Crystal record: K4AgAuSbP (Cm)

K4AgAuSbP was built from K4AgAuSb2 (C2/m; itself made from K2AuSb by substitution) by replacing 50% of the Sb by As in an ordered pattern, then replacing As by P.

How was it computed?
We optimised the atoms and lattice with plane-wave PBEsol in VASP, keeping the symmetry. We then ran the hybrid HSE06@PBE (GPAW) and LAK (VASP) on the result. For comparison we relaxed it with the machine-learned potential SevenNet-0.

Computing times, on virtual CPUs of a shared server
Method | k-points | One run
PBEsol (VASP) | 4×4×4 | not given
LAK (VASP) | 4×4×4 | not given
HSE06@PBE (GPAW) | 2×2×2 | 2.2 min on 2 CPUs
SevenNet-0 | n/a | under 1 s on 1 CPU
One run is the wall time to compute the 8-atom cell from scratch, at fixed geometry with those k-points, plus any analysis of its bands, orbitals and charges, which differs between methods.

The formation energy's elemental references include orthorhombic P.

Where are the atoms?
The crystal is monoclinic, Cm (No. 8), with a = 7.793 Å, b = 10.107 Å, c = 6.141 Å, β = 90.5°. Its sites are K 4b (0.343, 0.1666, 0.753), 4b (0.139, 0.3225, 0.247); Ag 2a (0.015, 0, 0.489); P 2a (0.260, 0, 0.250); Sb 2a (0.743, 0, 0.750); Au 2a (0.018, 0, 0.011).

What does the calculation predict?
Property | Method and value
Band gap (eV) | PBEsol gives 1.00, HSE06@PBE gives 1.62, LAK gives 1.48
Formation energy (eV/atom) | PBEsol gives −0.411, SevenNet-0 gives −0.468
Volume per atom (Å³) | PBEsol gives 30.23, SevenNet-0 gives 32.35
Bulk modulus (GPa) | SevenNet-0 gives 17
Harmonic-mean electron mass (m_e) | PBEsol gives 0.309
Harmonic-mean hole mass (m_e) | PBEsol gives 1.39

In PBEsol the gap is indirect; the valence edge is mainly P p and Sb p.

What is known of its stability?
At 0 K, SevenNet-0 finds no imaginary vibration in a supercell of 64 atoms.